ZrTaN2 (P-3m1)

ZrTaN2 was modelled from HfTaN2 (P-3m1; itself made from TaN by substitution) by replacing Hf by Zr.

Method
The geometry is from PBE (our DFT code, 420 eV cutoff) under symmetry constraints. Values from the machine-learned potential PET-OMat-S, r2SCAN (our DFT code) and PBEsol (VASP) follow a separate relaxation.

Computing times, on virtual CPUs of a shared Intel Xeon (Granite Rapids) server
Method | k-points | One run
PBE (our DFT code) | 13×13×6 | 15 s on 1 CPU
PBEsol (VASP) | 13×13×6 | not given
r2SCAN (our DFT code) | 13×13×6 | 15 s on 1 CPU
PET-OMat-S | n/a | under 1 s on 1 CPU
One run is the wall time to compute the 4-atom cell from scratch, at fixed geometry with those k-points, plus any analysis of its bands, orbitals and charges, which differs between methods.

The Fermi velocity is from interpolated bands, which at times puts it 10 to 20% too low. The density of states is a broadened average over interpolated bands, and can be 20% or more from the value at the Fermi level itself.

Structure
The crystal is trigonal (P-3m1). Its primitive cell in fractional coordinates:
a, b, c = 3.033, 3.033, 5.878 Å; α, β, γ = 90°, 90°, 120°
N 0.6667 0.3333 0.7319
N 0.3333 0.6667 0.2681
Zr 0 0 0
Ta 0 0 0.5

Stability
At 0 K, PBE finds no imaginary vibration at the zone centre.

Properties
Property | PBE | PET-OMat-S | r2SCAN | PBEsol
Formation energy (eV/atom) | −1.099 | −1.176 | −1.263 | −1.328
Volume per atom (Å³) | 11.70 | 11.77 | 11.59 | 11.39
Bulk modulus (GPa) | 266 | 260 | n/a | n/a
Density of states at E_F (states/eV per atom) | 0.43 | n/a | 0.40 | 0.42
Shear modulus (GPa) | 179 | 132 | n/a | n/a
Debye temperature from elasticity (K) | 595 | 516 | n/a | n/a
Highest phonon at Γ (cm⁻¹) | 470 | 496 | 482 | n/a
Mean Fermi velocity (10⁵ m/s) | 4.8 | n/a | 5.1 | 4.9

It has no band gap in PBE, and the states at the Fermi level are mainly Zr d and Ta d.